Relaxed structures: Ba4MgIn

One point defect at a time was put into Ba4MgIn: Mg-on-Ba antisite (13-fold site); Ba vacancy (4-fold site). The perfect cell has 24 atoms. Its lattice was held, and the atoms relaxed.

Ba4MgIn (P4/mmm), relaxed in r2SCAN:
{"group": "P4/mmm", "cell": {"a": 4.347, "c": 15.631}, "sites": [["Ba", "2g", 0, 0, 0.3734], ["Ba", "2h", 0.5, 0.5, 0.1363], ["In", "1d", 0.5, 0.5, 0.5], ["Mg", "1a", 0, 0, 0]]}

Ba4MgIn (P4/mmm), relaxed in PBEsol:
{"group": "P4/mmm", "cell": {"a": 4.257, "c": 14.977}, "sites": [["Ba", "2g", 0, 0, 0.37], ["Ba", "2h", 0.5, 0.5, 0.1393], ["In", "1d", 0.5, 0.5, 0.5], ["Mg", "1a", 0, 0, 0]]}

Ba4MgIn (P4/mmm), relaxed in r2SCAN+SOC:
{"group": "P4/mmm", "cell": {"a": 4.346, "c": 15.625}, "sites": [["Ba", "2g", 0, 0, 0.3735], ["Ba", "2h", 0.5, 0.5, 0.1364], ["In", "1d", 0.5, 0.5, 0.5], ["Mg", "1a", 0, 0, 0]]}

A neutral Mg-on-Ba antisite (13-fold site) in Ba4MgIn (P4/mmm), 24-atom cell, relaxed in r2SCAN:
{"group": "I4mm", "cell": {"a": 8.694, "c": 31.262}, "sites": [["Ba", "2a", 0, 0, 0.3166], ["Ba", "2a", 0, 0, 0.6868], ["Ba", "2a", 0, 0, 0.8047], ["Ba", "4b", 0, 0.5, 0.1819], ["Ba", "4b", 0, 0.5, 0.3087], ["Ba", "8c", 0.2445, 0.2445, 0.0759], ["Ba", "8c", 0.2489, 0.2489, 0.9356], ["In", "8c", 0.215, 0.215, 0.239], ["Mg", "2a", 0, 0, 0.0039], ["Mg", "2a", 0, 0, 0.1821], ["Mg", "2a", 0, 0, 0.5073], ["Mg", "4b", 0, 0.5, 0.0076]]}

A neutral Mg-on-Ba antisite (13-fold site) in Ba4MgIn (P4/mmm), 24-atom cell, relaxed in PBEsol:
{"group": "I4mm", "cell": {"a": 8.514, "c": 29.955}, "sites": [["Ba", "2a", 0, 0, 0.3174], ["Ba", "2a", 0, 0, 0.6842], ["Ba", "2a", 0, 0, 0.8047], ["Ba", "4b", 0, 0.5, 0.1819], ["Ba", "4b", 0, 0.5, 0.3113], ["Ba", "8c", 0.2437, 0.2437, 0.0768], ["Ba", "8c", 0.2491, 0.2491, 0.9332], ["In", "8c", 0.2216, 0.2216, 0.2408], ["Mg", "2a", 0, 0, 0.0029], ["Mg", "2a", 0, 0, 0.1814], ["Mg", "2a", 0, 0, 0.5071], ["Mg", "4b", 0, 0.5, 0.0063]]}

A neutral Mg-on-Ba antisite (13-fold site) in Ba4MgIn (P4/mmm), 24-atom cell, relaxed in r2SCAN+SOC:
{"group": "I4mm", "cell": {"a": 8.692, "c": 31.251}, "sites": [["Ba", "2a", 0, 0, 0.3166], ["Ba", "2a", 0, 0, 0.6869], ["Ba", "2a", 0, 0, 0.8048], ["Ba", "4b", 0, 0.5, 0.1819], ["Ba", "4b", 0, 0.5, 0.3086], ["Ba", "8c", 0.2445, 0.2445, 0.076], ["Ba", "8c", 0.2489, 0.2489, 0.9356], ["In", "8c", 0.2148, 0.2148, 0.239], ["Mg", "2a", 0, 0, 0.0039], ["Mg", "2a", 0, 0, 0.182], ["Mg", "2a", 0, 0, 0.5073], ["Mg", "4b", 0, 0.5, 0.0077]]}

A neutral Ba vacancy (4-fold site) in Ba4MgIn (P4/mmm), 24-atom cell, relaxed in r2SCAN:
{"group": "I4mm", "cell": {"a": 8.694, "c": 31.262}, "sites": [["Ba", "2a", 0, 0, 0.1738], ["Ba", "2a", 0, 0, 0.6897], ["Ba", "2a", 0, 0, 0.8153], ["Ba", "4b", 0, 0.5, 0.1842], ["Ba", "4b", 0, 0.5, 0.3202], ["Ba", "8c", 0.2471, 0.2471, 0.5617], ["Ba", "8c", 0.2482, 0.2482, 0.9349], ["In", "2a", 0, 0, 0.0004], ["In", "2a", 0, 0, 0.4962], ["In", "4b", 0, 0.5, 0.4968], ["Mg", "8c", 0.2205, 0.2205, 0.2541]]}

A neutral Ba vacancy (4-fold site) in Ba4MgIn (P4/mmm), 24-atom cell, relaxed in PBEsol:
{"group": "I4mm", "cell": {"a": 8.514, "c": 29.955}, "sites": [["Ba", "2a", 0, 0, 0.1719], ["Ba", "2a", 0, 0, 0.6889], ["Ba", "2a", 0, 0, 0.8178], ["Ba", "4b", 0, 0.5, 0.1829], ["Ba", "4b", 0, 0.5, 0.3217], ["Ba", "8c", 0.2474, 0.2474, 0.5633], ["Ba", "8c", 0.2495, 0.2495, 0.9327], ["In", "2a", 0, 0, 0.497], ["In", "2a", 0, 0, 0.999], ["In", "4b", 0, 0.5, 0.4966], ["Mg", "8c", 0.2192, 0.2192, 0.2548]]}

A neutral Ba vacancy (4-fold site) in Ba4MgIn (P4/mmm), 24-atom cell, relaxed in r2SCAN+SOC:
{"group": "I4mm", "cell": {"a": 8.692, "c": 31.251}, "sites": [["Ba", "2a", 0, 0, 0.1738], ["Ba", "2a", 0, 0, 0.6896], ["Ba", "2a", 0, 0, 0.8153], ["Ba", "4b", 0, 0.5, 0.1841], ["Ba", "4b", 0, 0.5, 0.3202], ["Ba", "8c", 0.2471, 0.2471, 0.5617], ["Ba", "8c", 0.2482, 0.2482, 0.935], ["In", "2a", 0, 0, 0.0004], ["In", "2a", 0, 0, 0.4962], ["In", "4b", 0, 0.5, 0.4968], ["Mg", "8c", 0.2206, 0.2206, 0.254]]}
